Mg2Zr2PdAuIn2 (P-4m2)

This crystal was modelled from MgZrPdZn (F-43m) by replacing Zn by In, then replacing 50% of the Pd by Au in an ordered pattern.

Method
The geometry is from r2SCAN (VASP, 450 eV cutoff) under symmetry constraints. Values from PBEsol (VASP), the machine-learned potential SevenNet-l3i5 and SCAN+rVV10 (VASP) follow a separate relaxation.

Computing times, on virtual CPUs of a shared AMD EPYC server
Method | k-points | One run
r2SCAN (VASP) | 8×8×6 | not given
PBEsol (VASP) | 8×8×6 | not given
r2SCAN+rVV10 (VASP) | 8×8×6 | not given
SCAN+rVV10 (VASP) | 8×8×6 | not given
SevenNet-l3i5 | n/a | under 1 s on 1 CPU
PBEsol+DMFT (w2dynamics) | 8×8×6 | 6.6 min on 8 CPUs
One run is the wall time to compute the 8-atom cell from scratch, at fixed geometry with those k-points, plus any analysis of its bands, orbitals and charges, which differs between methods. DMFT's k-points and times are for primitive cells, which can have fewer atoms, and one run covers its bands and all the iterations of its loop.

Optical values are for the mean permittivity over polarisations, from direct transitions, broadened by 0.1 eV or more, and lack excitons, local fields and phonons. They have a k-mesh of their own (12×12×10), which can leave them a few per cent off. Free electrons have Gaussian fillings of 0.2 eV here, and an assumed damping of 0.1 eV. In tests on known metals, the reflectance of orange or red light was typically 5 points off, but up to 30 in coloured ones such as copper and gold. In tests on known crystals, the index and extinction at 193 nm were typically 0.1 off, and at times 0.6. SCAN+rVV10 is the meta-GGA SCAN with nonlocal correlation for dispersion forces.

Structure
{"space_group": "P-4m2 (No. 115)", "abc_angstrom": [4.836, 4.836, 6.761], "angles": [90, 90, 90], "sites": [["Mg", "2g", 0, 0.5, 0.2542], ["In", "1d", 0, 0, 0.5], ["In", "1b", 0.5, 0.5, 0], ["Zr", "2g", 0.5, 0, 0.2525], ["Au", "1a", 0, 0, 0], ["Pd", "1c", 0.5, 0.5, 0.5]]}

Properties
Property | r2SCAN | PBEsol | SevenNet-l3i5 | SCAN+rVV10
Formation energy (eV/atom) | −0.438 | −0.413 | −0.378 | −0.552
Volume per atom (Å³) | 19.77 | 19.33 | 20.18 | 19.24
Reflectance at 589 nm (%) | 44.7 | 46.8 | n/a | 43.9
Refractive index at 589 nm | 2.80 | 3.01 | n/a | 2.70
Extinction coefficient at 193 nm | 2.59 | 2.51 | n/a | 2.33

It has no band gap in r2SCAN. Dynamical mean-field theory (PBEsol+DMFT in w2dynamics; U = 5.1 eV and J = 0.7 eV on Pd d) describes the paramagnet at 600 K. Such results depend on U and J. The paramagnet is a Fermi liquid. It has a mass enhancement of 1.0 and no large unscreened d moment.

Stability
At 0 K, SevenNet-l3i5 finds it unstable, with imaginary vibration at the zone centre (down to 43i cm⁻¹).